Relaxed structures from a DFT study of Zr on B's site in BN (P63/mmc)

They can include metastable forms and reference structures, such as a clean host or a free molecule. Learned potentials proposed many of the starting structures, and made any amorphous part.

A periodic cell (B47N48Zr, charge -3), relaxed in DD-RSH-CAM:
96
Lattice="3.7508 -6.4965 6.5286 -7.5016 0 6.5286 -5.001 -8.662 0" pbc="T T T"
B -3.819 -5.034 1.413
B -1.301 -0.662 1.445
N -3.602 -8.027 1.455
N -2.519 -5.781 1.501
N -0.004 -1.425 1.518
B -1.274 -5.054 1.609
N -3.764 -3.59 1.638
N -1.26 -3.605 1.646
B -0.012 -2.865 1.622
B -2.518 -2.876 1.668
N -2.526 -1.443 1.654
Zr -5.169 -7.133 2.346
B -6.285 -7.977 4.424
B -4.985 -5.73 4.392
N -4.984 -7.23 4.58
N -6.255 -9.41 4.814
B -3.746 -7.946 4.792
N -7.518 -7.21 4.778
B -7.499 -5.774 4.83
N -6.265 -5.043 4.766
N -3.725 -5.04 4.792
B -6.256 -3.623 4.843
N -4.999 -2.889 4.848
N -5.001 -11.553 4.917
B -7.495 -10.108 4.862
B -5.016 -10.113 4.864
N -8.753 -9.383 4.866
N -3.753 -9.386 4.865
B -8.754 -7.922 4.874
N -2.495 -7.218 4.873
B -2.499 -5.76 4.862
N -1.243 -5.052 4.926
B -3.742 -3.617 4.851
B -1.245 -3.61 4.912
N -2.496 -2.89 4.911
B -5.005 -1.442 4.897
B -3.741 -12.278 5.04
B -2.506 -10.127 4.996
N -1.25 -9.385 5.006
B -1.242 -7.943 4.962
N 0.005 -7.218 5.017
B 0.021 -5.762 5.02
N -2.515 -11.542 5.127
N 1.242 -5.044 5.131
B -1.237 -12.27 5.599
B 2.509 -5.788 5.606
N -2.686 -14.527 7.269
N -1.264 -12.069 7.272
B -3.802 -13.765 7.802
B -2.483 -11.485 7.801
N -3.719 -12.293 7.958
B -11.204 -9.424 8.026
B -9.945 -7.243 8.014
B -4.974 -11.568 8.146
N -9.961 -10.152 8.122
N -2.517 -10.07 8.101
B -8.726 -9.401 8.142
N -8.693 -7.955 8.111
N -0.04 -5.783 8.114
N -6.236 -12.279 8.203
B -7.487 -11.563 8.217
N -7.479 -10.121 8.198
N -4.989 -10.119 8.188
B -6.235 -9.393 8.198
B -3.752 -9.372 8.189
B -1.258 -9.37 8.159
N -6.231 -7.947 8.209
N -3.758 -7.931 8.238
N -1.268 -7.934 8.223
B -7.473 -7.221 8.16
B -4.999 -7.21 8.237
B -2.508 -7.216 8.245
B -0.017 -7.222 8.171
N -7.507 -5.775 8.179
N -5.011 -5.771 8.235
B -1.263 -5.061 8.207
B -6.262 -5.047 8.21
N -6.255 -3.605 8.197
N -3.736 -3.626 8.223
B -4.985 -2.914 8.189
N -2.513 -5.778 8.256
B -3.757 -5.061 8.252
N -5 -11.544 11.447
N -3.751 -9.387 11.444
N -6.251 -13.708 11.516
B -6.258 -12.262 11.541
B -4.999 -10.107 11.459
N -6.249 -9.384 11.472
B -3.757 -7.94 11.544
N -2.499 -7.223 11.513
B -7.53 -14.418 11.617
B -7.494 -10.121 11.555
B -6.23 -7.939 11.559
N -7.481 -11.538 11.659
N -4.995 -7.243 11.662
N -8.731 -13.727 11.793

A periodic cell (B47N48Zr, charge -3, net moment 2 μB), relaxed in DD-RSH-CAM:
96
Lattice="3.7508 -6.4965 6.5286 -7.5016 0 6.5286 -5.001 -8.662 0" pbc="T T T"
B -1.284 -0.707 1.341
B -3.796 -5.043 1.363
N -2.504 -5.783 1.467
N -0.003 -1.442 1.494
B -3.729 -9.386 1.588
B -2.49 -7.243 1.573
B -1.269 -5.062 1.566
N -3.757 -3.595 1.628
N -1.252 -3.613 1.597
B -2.512 -2.886 1.64
B -0.006 -2.875 1.586
N -2.516 -1.452 1.62
N -3.675 -7.988 1.702
Zr -5.417 -6.926 2.326
B -6.28 -7.968 4.643
N -5 -7.216 4.689
B -4.977 -5.754 4.748
B -3.736 -7.952 4.801
N -6.249 -5.053 4.846
N -5 -11.555 4.891
B -7.501 -10.108 4.891
B -5.007 -10.117 4.864
N -8.752 -9.385 4.904
N -6.253 -9.408 4.866
N -3.753 -9.385 4.852
B -8.764 -7.93 4.921
B -1.235 -7.948 4.943
N -7.513 -7.216 4.898
N -2.495 -7.22 4.891
B -7.505 -5.781 4.886
B -2.486 -5.771 4.905
N -1.243 -5.054 4.915
N -3.728 -5.045 4.92
B -6.25 -3.611 4.867
B -3.742 -3.609 4.906
B -1.242 -3.612 4.903
N -4.996 -2.89 4.89
N -2.496 -2.891 4.912
B -5.008 -1.437 4.918
B -3.734 -12.286 5.007
B -2.5 -10.131 4.956
N -1.246 -9.388 4.962
N 0.008 -7.222 4.989
B 0.028 -5.764 5.001
N -2.51 -11.544 5.069
N 1.245 -5.049 5.099
B -1.23 -12.263 5.556
B 2.506 -5.796 5.599
N -2.67 -14.562 7.217
N -1.245 -12.031 7.201
B -2.482 -11.469 7.75
B -3.738 -13.809 7.937
N -3.691 -12.292 7.927
B -4.95 -11.578 8.114
N -9.976 -10.134 8.135
N -2.512 -10.052 8.069
B -1.253 -9.368 8.144
N -8.717 -7.958 8.12
B -7.488 -7.228 8.142
N -0.039 -5.8 8.132
N -6.221 -12.283 8.179
B -7.475 -11.567 8.197
N -7.479 -10.124 8.178
N -4.982 -10.124 8.154
B -8.733 -9.4 8.152
B -6.232 -9.401 8.173
B -3.748 -9.368 8.16
N -6.238 -7.953 8.18
N -3.761 -7.928 8.221
N -1.268 -7.934 8.22
B -5.003 -7.213 8.217
B -2.509 -7.214 8.234
B -0.015 -7.224 8.165
N -7.502 -5.781 8.152
N -5.007 -5.773 8.209
N -2.512 -5.776 8.237
B -6.258 -5.052 8.19
B -3.753 -5.057 8.233
B -1.247 -5.073 8.193
N -6.25 -3.611 8.169
N -3.734 -3.619 8.197
B -4.987 -2.902 8.174
N -4.992 -11.549 11.424
B -4.995 -10.109 11.42
N -6.242 -9.389 11.419
N -3.743 -9.391 11.412
N -6.251 -13.711 11.506
B -6.257 -12.266 11.508
B -7.489 -10.124 11.497
B -6.226 -7.942 11.511
B -3.757 -7.939 11.509
N -2.498 -7.223 11.502
B -7.536 -14.416 11.595
N -7.475 -11.54 11.589
N -4.993 -7.248 11.61
N -8.732 -13.726 11.764

A periodic cell (B47N48Zr, charge +1), relaxed in HSE06:
96
Lattice="3.7508 -6.4965 6.5286 -7.5016 0 6.5286 -5.001 -8.662 0" pbc="T T T"
B -3.704 -9.435 1.731
N -6.383 -8.004 1.674
N -3.614 -8.019 1.704
B -2.432 -7.233 1.742
N -2.502 -5.776 1.697
N -5.011 -5.625 1.716
B -1.246 -5.051 1.664
N -1.25 -3.609 1.674
B -2.501 -2.885 1.734
B 0 -2.891 1.657
N -2.525 -1.46 1.75
N 0.002 -1.441 1.683
B -1.287 -0.757 1.733
B -3.738 -5 1.76
N -3.746 -3.576 1.766
B -3.76 -12.267 4.82
N -2.5 -11.55 4.806
N 1.249 -5.055 4.8
N -4.999 -11.552 4.889
B -7.496 -10.108 4.927
B -5.001 -10.104 4.912
B -2.504 -10.094 4.876
N -8.751 -9.385 4.906
N -6.249 -9.385 4.926
N -3.751 -9.384 4.911
N -1.251 -9.384 4.898
B -8.739 -7.946 4.878
B -6.247 -7.94 4.924
B -3.754 -7.937 4.928
B -1.256 -7.938 4.915
N -7.501 -7.218 4.909
N -5.001 -7.219 4.942
N -2.501 -7.219 4.931
N -0.001 -7.219 4.895
B -7.499 -5.775 4.905
B -5.001 -5.777 4.931
B -2.503 -5.775 4.933
B -0.012 -5.779 4.874
N -6.253 -5.053 4.921
N -3.751 -5.054 4.938
N -1.25 -5.053 4.916
B -6.251 -3.611 4.91
B -3.749 -3.611 4.936
B -1.252 -3.609 4.916
N -5.002 -2.888 4.923
N -2.5 -2.889 4.937
B -4.991 -1.451 4.883
Zr -1.235 -13.703 7.111
B -5.002 -7.21 8.139
N -5.01 -5.769 8.139
B -3.761 -5.057 8.135
B -6.257 -5.049 8.142
N -6.256 -12.27 8.163
N -3.757 -12.265 8.21
B -7.499 -11.55 8.153
B -5.01 -11.542 8.177
N -9.968 -10.145 8.243
N -7.489 -10.111 8.168
N -5.003 -10.101 8.169
B -8.73 -9.395 8.222
B -6.247 -9.382 8.159
B -3.769 -9.357 8.198
N -6.237 -7.939 8.155
N -3.759 -7.923 8.163
N -1.265 -7.931 8.222
B -7.473 -7.217 8.187
B -2.51 -7.212 8.176
N -7.5 -5.773 8.164
N -2.519 -5.772 8.165
B -1.279 -5.049 8.188
N -6.252 -3.609 8.159
N -3.743 -3.62 8.156
B -4.989 -2.911 8.178
B -3.817 -13.72 8.253
B -2.529 -11.485 8.274
N -2.525 -10.058 8.269
B -1.259 -9.365 8.266
N -8.7 -7.949 8.252
B -0.02 -7.219 8.253
N -0.049 -5.775 8.253
B -7.472 -14.454 11.229
B -8.753 -12.239 11.226
B -5.031 -5.792 11.226
N -8.752 -13.716 11.258
N -6.251 -13.717 11.338
B -6.244 -12.267 11.348
N -7.503 -11.549 11.334
B -3.751 -7.95 11.348
N -5.003 -7.219 11.328
N -2.5 -7.219 11.337
N -5.004 -11.55 11.41
B -7.504 -10.095 11.398
B -5.002 -10.105 11.415
N -6.253 -9.384 11.418
N -3.753 -9.382 11.414
B -6.262 -7.944 11.395

A periodic cell (B47N48Zr, charge +1), relaxed in DD-RSH-CAM:
96
Lattice="3.7508 -6.4965 6.5286 -7.5016 0 6.5286 -5.001 -8.662 0" pbc="T T T"
B -3.7 -9.439 1.733
N -6.394 -8.01 1.67
N -3.602 -8.025 1.703
B -2.425 -7.234 1.742
N -2.501 -5.776 1.697
N -5.011 -5.613 1.698
B -1.245 -5.051 1.668
N -1.25 -3.609 1.677
B -2.501 -2.886 1.731
B 0.001 -2.891 1.662
N -2.527 -1.463 1.747
N 0.002 -1.442 1.685
B -1.291 -0.76 1.732
B -3.737 -4.995 1.752
N -3.747 -3.574 1.757
B -3.762 -12.266 4.822
N -2.501 -11.549 4.81
N 1.25 -5.053 4.807
N -5.001 -11.55 4.885
B -7.497 -10.109 4.918
B -5.001 -10.103 4.904
B -2.504 -10.094 4.869
N -8.751 -9.385 4.898
N -6.25 -9.385 4.916
N -3.75 -9.383 4.902
N -1.251 -9.383 4.887
B -8.74 -7.946 4.873
B -6.246 -7.94 4.916
B -3.754 -7.937 4.918
B -1.255 -7.938 4.903
N -7.501 -7.22 4.901
N -5.001 -7.218 4.934
N -2.5 -7.218 4.918
N -0.001 -7.218 4.886
B -7.498 -5.777 4.897
B -5.001 -5.778 4.923
B -2.504 -5.776 4.923
B -0.012 -5.778 4.87
N -6.253 -5.053 4.913
N -3.751 -5.053 4.928
N -1.25 -5.054 4.908
B -6.249 -3.612 4.902
B -3.748 -3.612 4.926
B -1.252 -3.611 4.909
N -5 -2.888 4.914
N -2.499 -2.889 4.927
B -4.991 -1.452 4.878
Zr -1.231 -13.711 7.136
N -6.256 -12.269 8.172
N -3.759 -12.265 8.209
B -7.499 -11.551 8.164
B -5.01 -11.54 8.181
N -9.966 -10.147 8.245
N -7.489 -10.112 8.176
N -5.004 -10.1 8.175
B -8.727 -9.396 8.224
B -6.247 -9.382 8.167
B -3.77 -9.355 8.2
N -6.236 -7.939 8.165
N -3.761 -7.922 8.172
N -1.265 -7.93 8.222
B -7.471 -7.217 8.194
B -5.003 -7.208 8.153
B -2.511 -7.213 8.184
N -7.5 -5.773 8.174
N -5.01 -5.768 8.158
N -2.52 -5.774 8.178
B -3.76 -5.056 8.151
B -6.257 -5.049 8.157
B -1.282 -5.048 8.194
N -6.25 -3.611 8.171
N -3.743 -3.622 8.17
B -4.987 -2.912 8.188
B -3.824 -13.72 8.251
B -2.531 -11.48 8.265
N -2.527 -10.056 8.262
B -1.26 -9.363 8.26
N -8.696 -7.95 8.251
B -0.021 -7.218 8.251
N -0.055 -5.775 8.251
B -7.472 -14.455 11.244
B -8.754 -12.237 11.242
B -5.032 -5.791 11.243
N -8.752 -13.715 11.293
N -6.252 -13.715 11.342
B -6.242 -12.266 11.347
N -7.503 -11.549 11.336
B -3.752 -7.952 11.349
N -5.002 -7.218 11.334
N -2.5 -7.219 11.342
N -5.002 -11.549 11.402
B -7.504 -10.095 11.39
B -5.003 -10.105 11.406
N -6.254 -9.383 11.408
N -3.752 -9.384 11.407
B -6.262 -7.944 11.389

A periodic cell (B47N48Zr, atomic moments summing to 0.7 μB), relaxed in r2SCAN+rVV10:
96
Lattice="3.7508 -6.4965 6.5286 -7.5016 0 6.5286 -5.001 -8.662 0" pbc="T T T"
N -3.614 -8.002 1.487
B -3.758 -5.024 1.518
N -3.749 -3.587 1.481
B -2.505 -2.889 1.505
N -2.525 -1.461 1.474
B -1.286 -0.74 1.522
N -6.389 -7.998 1.631
N -2.496 -5.776 1.567
N -5.009 -5.665 1.574
B -1.248 -5.05 1.605
N -1.249 -3.606 1.581
B 0.002 -2.883 1.593
N 0.004 -1.436 1.553
Zr -4.945 -7.285 2.805
B -3.748 -12.273 4.911
N -4.999 -11.55 4.94
N -2.5 -11.549 4.898
B -7.509 -10.109 4.938
B -2.493 -10.113 4.941
N -8.75 -9.382 4.888
N -1.253 -9.382 4.897
B -8.757 -7.94 4.92
B -1.247 -7.941 4.925
N -0.003 -7.217 4.878
B -4.998 -5.769 4.928
B 0.003 -5.773 4.903
N 1.251 -5.052 4.891
N -1.246 -5.05 4.933
B -6.256 -3.607 4.891
B -3.749 -3.607 4.914
B -1.25 -3.608 4.927
N -5.001 -2.887 4.864
N -2.497 -2.884 4.911
B -5.004 -1.445 4.856
B -5.002 -10.118 5.022
N -6.251 -9.388 5.042
N -3.751 -9.388 5.039
N -7.502 -7.216 5.013
N -2.504 -7.217 5.015
B -7.507 -5.761 4.972
B -2.496 -5.76 4.991
N -6.264 -5.045 4.957
N -3.736 -5.042 4.983
B -6.273 -7.954 5.157
B -3.733 -7.955 5.167
N -5.002 -7.231 5.183
N -9.966 -10.139 8.046
B -11.205 -9.411 8.016
B -9.936 -7.232 8.024
B -0.019 -7.22 8.044
B -3.813 -13.722 8.094
N -3.761 -12.268 8.149
B -2.507 -11.514 8.09
N -2.52 -10.073 8.069
B -8.728 -9.393 8.091
B -1.257 -9.375 8.056
N -8.693 -7.948 8.065
N -1.264 -7.936 8.091
N -0.053 -5.777 8.05
B -1.28 -5.052 8.13
B -4.987 -2.905 8.135
N -6.256 -12.272 8.172
B -7.499 -11.553 8.179
B -5.005 -11.549 8.173
N -7.487 -10.112 8.172
N -5.001 -10.104 8.192
B -6.244 -9.385 8.2
B -3.759 -9.368 8.158
N -6.234 -7.941 8.209
N -3.756 -7.929 8.189
B -7.471 -7.215 8.159
B -4.997 -7.208 8.221
B -2.506 -7.215 8.158
N -7.497 -5.771 8.177
N -5.007 -5.77 8.223
N -2.519 -5.776 8.171
B -3.759 -5.055 8.199
B -6.253 -5.046 8.196
N -6.249 -3.606 8.165
N -3.744 -3.619 8.182
B -7.504 -14.436 11.392
N -8.751 -13.714 11.386
N -6.25 -13.713 11.403
B -8.75 -12.275 11.411
B -6.254 -12.27 11.413
N -7.502 -11.548 11.397
N -5.005 -11.546 11.438
B -7.501 -10.106 11.398
B -5.003 -10.102 11.403
N -6.254 -9.381 11.383
N -3.754 -9.38 11.395
B -6.252 -7.938 11.39
B -3.752 -7.938 11.382
N -5.002 -7.216 11.389
N -2.5 -7.217 11.374
B -4.997 -5.773 11.403
